Relaxed structures: Pd2CoNiGe2

In Pd2CoNiGe2, every Co atom was replaced by Ru, Ir or Au. Each began in the structure of Pd2CoNiGe2, and the atoms and the lattice relaxed within its symmetry.

Pd2AuNiGe2 (P-6m2), held on the lattice of Pd2CoNiGe2, relaxed in PBEsol (GPAW):
{"group": "P-6m2", "cell": {"a": 4.068, "c": 5.417}, "sites": [["Au", "1d", "1/3", "2/3", 0.5], ["Ge", "1c", "1/3", "2/3", 0], ["Ge", "1f", "2/3", "1/3", 0.5], ["Ni", "1e", "2/3", "1/3", 0], ["Pd", "2g", 0, 0, 0.2407]]}
